K3MgCd2F9 (P-3m1)

This crystal was built from KZnF3 (Pm-3m) by replacing Zn by Mg, then replacing 66.7% of the Mg by Cd in an ordered pattern.

VASP relaxed the cell in r2SCAN, with PBE PAW potentials (F, Mg, K_sv, Cd), a 520 eV cutoff, Gaussian smearing of 0.02 eV. That geometry also served for the hybrid HSEsol (VASP). A copy was also relaxed with PBEsol (GPAW).

Computing times, on virtual CPUs of a shared Intel Xeon server
Method | k-points | One run
r2SCAN (VASP) | 6×6×4 | not given
r2SCAN (GPAW) | 6×6×4 | 8.5 min on 8 CPUs
PBEsol (GPAW) | 6×6×4 | 5.5 min on 4 CPUs
HSEsol (VASP) | 3×3×2 | not given
One run is the wall time to compute the 15-atom cell from scratch, at fixed geometry with those k-points, plus any analysis of its bands, orbitals and charges, which differs between methods.

A machine-learned potential finds that this structure, once disturbed, distorts and gains at least 7 meV per atom.

data_K3MgCd2F9
_symmetry_space_group_name_H-M 'P-3m1'
_symmetry_Int_Tables_number 164
_cell_length_a 5.999
_cell_length_b 5.999
_cell_length_c 7.368
_cell_angle_alpha 90
_cell_angle_beta 90
_cell_angle_gamma 120
loop_
_atom_site_label
_atom_site_fract_x
_atom_site_fract_y
_atom_site_fract_z
F1 0.3111 0.1556 0.1531
F2 0 0.5 0.5
K1 0.3333 0.6667 0.1723
K2 0 0 0.5
Cd1 0.6667 0.3333 0.316
Mg1 0 0 0

Mg has 6 F at 1.97 Å; Cd has 6 F at 2.20 Å.

Band gap (eV): r2SCAN gives 4.94, HSEsol gives 6.14, PBEsol gives 4.03
Formation energy (eV/atom): r2SCAN gives −2.991, PBEsol gives −2.691
Volume per atom (Å³): r2SCAN gives 15.31, PBEsol gives 15.28
Harmonic-mean electron mass (m_e): r2SCAN gives 0.527, PBEsol gives 0.502

In r2SCAN the gap is indirect; the valence edge is mainly F p and Cd d; the conduction edge is mainly Cd s and F s.

At 0 K, the machine-learned potential PET-MAD-S 1.6 finds it unstable, with imaginary vibration at the zone centre (down to 58i cm⁻¹).